Magnetic moments of Lu2Mn2O5 (Pbam)

The starting structure is that of Nd2Cu2O5 (Pbam), with Cu replaced by Mn, and Nd replaced by Lu.

VASP relaxed the atoms and the lattice in PBE+U, with PBE PAW potentials (O, Mn_pv, Lu_3), a 520 eV cutoff, Gaussian smearing of 0.05 eV, U = 3.9 eV on Mn d and 4×2×7 k-points along the computed cell's own vectors. r2SCAN was run once at that geometry, with no U, from the same starting spins. The spins are collinear and spin–orbit coupling is left out, so no moment has an orbital part. An atom's moment is the part within a sphere round it, so the atoms' moments needn't add up to the cell's. In a test, such moments on V to Ni lay typically 0.2 to 0.4 μB from measured ordered moments. In a test, a search of spin orders like the one below ended with antiparallel spins for three in four known antiferromagnets, and with parallel ones for seven in eight ferromagnets.

Computing times, on virtual CPUs of a shared server
Method | k-points | Work | Runs | Total CPU time
PBE+U (VASP) | 4×2×7 | 1 cell of 18 atoms, relaxed | 6 | 1.9 h
r2SCAN (VASP) | 4×2×7 | 1 cell of 18 atoms, fixed geometry | 1 | 34 min
A total includes any relaxation, mostly from another method's geometry, and further runs for band edges, spin states, other properties or references, whose cells and meshes can differ.

The atoms moved far, or the cell changed much in shape, as it relaxed. So its bonds may not be those of the starting structure. With the Lu_3 pseudopotential, Lu's bonds to O and F come out up to about 1% shorter than in all-electron runs with the same functional, and volumes up to 4% smaller. The PBE+U formation energy is against the pure elements, each relaxed by the same method but with no U on Mn. It includes the fitted corrections of Wang et al. (2021) that the Materials Project uses: −0.687 eV for each O and −1.668 eV for each Mn. In a test on known compounds, such values lay typically 0.05 eV per atom from measured enthalpies, and over 0.18 in one case of ten. It doesn't show whether the crystal is stable against other compounds.

The crystal is orthorhombic (Pbam). Its 18-atom cell in POSCAR format:
Lu2Mn2O5
1.0
6.1481 0 0
0 11.478 0
0 0 3.3954
O Mn Lu
10 4 4
Direct
0.5 0.5 0
0 0 0
0.8646 0.6035 0
0.1354 0.3965 0
0.3646 0.8965 0
0.6354 0.1035 0
0.3041 0.6887 0.5
0.6959 0.3113 0.5
0.1959 0.1887 0.5
0.8041 0.8113 0.5
0.1962 0.5931 0
0.8038 0.4069 0
0.6962 0.9069 0
0.3038 0.0931 0
0.1583 0.8618 0.5
0.8417 0.1382 0.5
0.6583 0.6382 0.5
0.3417 0.3618 0.5

Spin moments in μB, in the same order of atoms:
PBE+U: 0.00 0.00 −0.01 0.01 0.01 −0.01 0.06 −0.06 0.06 −0.06 4.54 −4.54 −4.54 4.54 0.00 0.00 0.00 0.00
r2SCAN: 0.00 0.00 −0.01 0.01 0.01 −0.01 0.10 −0.10 0.10 −0.10 4.42 −4.42 −4.42 4.42 0.00 0.00 0.00 0.00

Net spin moment of the 18-atom cell: PBE+U gives 0.00 μB, r2SCAN gives 0.00 μB
Formation energy: PBE+U gives −2.970 eV/atom
Volume: PBE+U gives 13.31 Å³ per atom

In PBE+U the state given has antiparallel spins that cancel, and a gap at the computed k-points. Its spins started with sizes of 5 μB on Mn. The crystal was first relaxed from a start with parallel spins, and two other patterns of signs were then tried at that geometry. The lower lay 12 meV per atom of Mn below the first state, so it was relaxed in its turn and is the one given. The first had parallel spins, with a net moment of 20.00 μB for this cell. An order that wasn't tried may lie lower. The relaxation kept the symmetry of the atoms and their starting spins. Any distortions of under 0.02 Å were then averaged out.